Computed properties of MgLaRu (P-62m)

The starting structure is a calculated one from the Alexandria database (agm002287200).

We optimised the atoms and lattice with plane-wave r2SCAN in our DFT code, keeping the symmetry. We then ran the hybrid HSE06 (our DFT code) on the result. For comparison we relaxed it with PBEsol (our DFT code) and the machine-learned potential MACE-MPA-0.

Computing times, on virtual CPUs of a shared AMD EPYC server
Method | k-points | One run
r2SCAN (our DFT code) | 5×5×7 | 57 s on 1 CPU
r2SCAN (VASP) | 5×5×7 | not given
PBEsol (our DFT code) | 5×5×7 | 28 s on 1 CPU
MGGAC (VASP) | 5×5×7 | not given
HSE06 (our DFT code) | 5×5×7 | 1.8 min on 6 CPUs
MACE-MPA-0 | n/a | under 1 s on 1 CPU
One run is the wall time to compute the 9-atom cell from scratch, at fixed geometry with those k-points, plus any analysis of its bands, orbitals and charges, which differs between methods.

HSE06 tends to make a metal's bands too wide and its moments too large, so a GGA is often nearer to measurement. The density of states is a broadened average over interpolated bands, and can be 20% or more from the value at the Fermi level itself.

Hexagonal, P-62m (No. 189), with a = 7.303 Å, c = 4.287 Å
Mg 3g (0, 0.7635, 1/2)
Ru 1a (0, 0, 0), 2d (1/3, 2/3, 1/2)
La 3f (0, 0.4175, 0)

At 0 K, PBEsol finds no imaginary vibration at the zone centre, though MACE-MPA-0 finds a vibration that is very soft or unstable.

Formation energy (eV/atom): r2SCAN gives −0.163, PBEsol gives −0.118, MACE-MPA-0 gives −0.206
Volume per atom (Å³): r2SCAN gives 22.00, PBEsol gives 21.27, MACE-MPA-0 gives 22.21
Bulk modulus (GPa): PBEsol gives 77, MACE-MPA-0 gives 74
Density of states at E_F (states/eV per atom): r2SCAN gives 0.62, HSE06 gives 0.48, PBEsol gives 0.62
Shear modulus (GPa): PBEsol gives 22, MACE-MPA-0 gives 18
Debye temperature from elasticity (K): PBEsol gives 217, MACE-MPA-0 gives 197
Highest phonon at Γ (cm⁻¹): PBEsol gives 310, MACE-MPA-0 gives 280

It has no band gap in r2SCAN, and the states at the Fermi level are mainly Ru d and La d. It has none in HSE06 either.